Relaxed structures: ScPd12Sn3

One point defect at a time was put into ScPd12Sn3: Sc-on-Pd antisite (site 3 of 5); Sn vacancy (site 1 of 2). The perfect cell has 32 atoms. Its lattice was held, and the atoms relaxed.

ScPd12Sn3 (P4/mmm), relaxed in r2SCAN (VASP):
{"group": "P4/mmm", "cell": {"a": 4.006, "c": 15.967}, "sites": [["Pd", "1c", 0.5, 0.5, 0], ["Pd", "1d", 0.5, 0.5, 0.5], ["Pd", "2h", 0.5, 0.5, 0.2496], ["Pd", "4i", 0, 0.5, 0.1243], ["Pd", "4i", 0, 0.5, 0.3745], ["Sc", "1a", 0, 0, 0], ["Sn", "1b", 0, 0, 0.5], ["Sn", "2g", 0, 0, 0.2492]]}

ScPd12Sn3 (P4/mmm), relaxed in PBEsol (VASP):
{"group": "P4/mmm", "cell": {"a": 3.973, "c": 15.827}, "sites": [["Pd", "1c", 0.5, 0.5, 0], ["Pd", "1d", 0.5, 0.5, 0.5], ["Pd", "2h", 0.5, 0.5, 0.2496], ["Pd", "4i", 0, 0.5, 0.124], ["Pd", "4i", 0, 0.5, 0.3744], ["Sc", "1a", 0, 0, 0], ["Sn", "1b", 0, 0, 0.5], ["Sn", "2g", 0, 0, 0.2489]]}

A neutral Sc-on-Pd antisite (site 3 of 5) in ScPd12Sn3 (P4/mmm), 32-atom cell, relaxed in r2SCAN (VASP):
{"group": "I4mm", "cell": {"a": 5.665, "c": 31.933}, "sites": [["Pd", "2a", 0, 0, 0.0013], ["Pd", "2a", 0, 0, 0.2492], ["Pd", "2a", 0, 0, 0.3755], ["Pd", "2a", 0, 0, 0.4988], ["Pd", "2a", 0, 0, 0.6254], ["Pd", "2a", 0, 0, 0.7509], ["Pd", "2a", 0, 0, 0.8751], ["Pd", "8c", 0.2461, 0.2461, 0.5628], ["Pd", "8c", 0.2488, 0.2488, 0.9381], ["Pd", "8c", 0.2491, 0.2491, 0.3129], ["Pd", "8c", 0.25, 0.25, 0.6864], ["Sc", "2a", 0, 0, 0.1219], ["Sc", "4b", 0, 0.5, 0.4989], ["Sn", "4b", 0, 0.5, 0.1251], ["Sn", "4b", 0, 0.5, 0.2507], ["Sn", "4b", 0, 0.5, 0.3757]]}

A neutral Sc-on-Pd antisite (site 3 of 5) in ScPd12Sn3 (P4/mmm), 32-atom cell, relaxed in PBEsol (VASP):
{"group": "I4mm", "cell": {"a": 5.618, "c": 31.654}, "sites": [["Pd", "2a", 0, 0, 0.0013], ["Pd", "2a", 0, 0, 0.2492], ["Pd", "2a", 0, 0, 0.3756], ["Pd", "2a", 0, 0, 0.4987], ["Pd", "2a", 0, 0, 0.6254], ["Pd", "2a", 0, 0, 0.751], ["Pd", "2a", 0, 0, 0.8751], ["Pd", "8c", 0.246, 0.246, 0.5627], ["Pd", "8c", 0.2487, 0.2487, 0.9382], ["Pd", "8c", 0.2489, 0.2489, 0.3129], ["Pd", "8c", 0.2497, 0.2497, 0.6865], ["Sc", "2a", 0, 0, 0.1219], ["Sc", "4b", 0, 0.5, 0.4989], ["Sn", "4b", 0, 0.5, 0.1249], ["Sn", "4b", 0, 0.5, 0.2507], ["Sn", "4b", 0, 0.5, 0.3758]]}

A neutral Sn vacancy (site 1 of 2) in ScPd12Sn3 (P4/mmm), 32-atom cell, relaxed in r2SCAN (VASP):
{"group": "I4/mmm", "cell": {"a": 5.665, "c": 31.933}, "sites": [["Pd", "4c", 0, 0.5, 0], ["Pd", "4d", 0, 0.5, 0.25], ["Pd", "8g", 0, 0.5, 0.1244], ["Pd", "16m", 0.2495, 0.2495, 0.0615], ["Pd", "16m", 0.2498, 0.2498, 0.3128], ["Sc", "4e", 0, 0, 0.2498], ["Sn", "2b", 0, 0, 0.5], ["Sn", "4e", 0, 0, 0.1228], ["Sn", "4e", 0, 0, 0.3772]]}

A neutral Sn vacancy (site 1 of 2) in ScPd12Sn3 (P4/mmm), 32-atom cell, relaxed in PBEsol (VASP):
{"group": "I4/mmm", "cell": {"a": 5.618, "c": 31.654}, "sites": [["Pd", "4c", 0, 0.5, 0], ["Pd", "4d", 0, 0.5, 0.25], ["Pd", "8g", 0, 0.5, 0.1243], ["Pd", "16m", 0.2489, 0.2489, 0.0612], ["Pd", "16m", 0.2498, 0.2498, 0.3127], ["Sc", "4e", 0, 0, 0.2498], ["Sn", "2b", 0, 0, 0.5], ["Sn", "4e", 0, 0, 0.1231], ["Sn", "4e", 0, 0, 0.3771]]}
